Relaxed structures: PtIn2

In PtIn2, one In atom in 16 was replaced by Al, Sb or Bi. All runs used one cell of 24 atoms, in which the atoms and the lattice relaxed.

Al substituting for In in PtIn2 (Fm-3m), 1 in 16, relaxed in PBE (Quantum ESPRESSO):
{"group": "F-43m", "cell": {"a": 12.876}, "sites": [["Al", "4d", 0.25, 0.25, 0.75], ["In", "4a", 0, 0, 0], ["In", "4b", 0, 0, 0.5], ["In", "4c", 0.25, 0.25, 0.25], ["In", "24f", 0, 0, 0.2513], ["In", "24g", 0.0012, 0.25, 0.75], ["Pt", "16e", 0.125, 0.125, 0.125], ["Pt", "16e", 0.1303, 0.1303, 0.6303]]}

Sb substituting for In in PtIn2 (Fm-3m), 1 in 16, relaxed in PBE (Quantum ESPRESSO):
{"group": "F-43m", "cell": {"a": 12.949}, "sites": [["In", "4a", 0, 0, 0], ["In", "4b", 0, 0, 0.5], ["In", "4c", 0.25, 0.25, 0.25], ["In", "24f", 0, 0, 0.2513], ["In", "24g", 0.0027, 0.25, 0.25], ["Pt", "16e", 0.1246, 0.1246, 0.1246], ["Pt", "16e", 0.1263, 0.1263, 0.6263], ["Sb", "4d", 0.25, 0.25, 0.75]]}

Bi substituting for In in PtIn2 (Fm-3m), 1 in 16, relaxed in PBE (Quantum ESPRESSO):
{"group": "F-43m", "cell": {"a": 12.998}, "sites": [["Bi", "4d", 0.25, 0.25, 0.75], ["In", "4a", 0, 0, 0], ["In", "4b", 0, 0, 0.5], ["In", "4c", 0.25, 0.25, 0.25], ["In", "24f", 0, 0, 0.2504], ["In", "24g", 0.0028, 0.25, 0.25], ["Pt", "16e", 0.1229, 0.1229, 0.6229], ["Pt", "16e", 0.1247, 0.1247, 0.1247]]}
